Relaxed structures: HfTiSi4

In HfTiSi4, every Ti atom was replaced by Zr, Ta or W. Each began in the structure of HfTiSi4, and the atoms and the lattice relaxed within its symmetry.

HfZrSi4 (P2/c), held on the lattice of HfTiSi4, relaxed in PBEsol (VASP):
{"group": "P2/c", "cell": {"a": 4.843, "b": 8.688, "c": 4.84, "beta": 119.22}, "sites": [["Hf", "2e", 0, 0.1244, 0.75], ["Si", "4g", 0.1567, 0.3743, 0.0929], ["Si", "4g", 0.3429, 0.1244, 0.407], ["Zr", "2f", 0.5, 0.3745, 0.75]]}
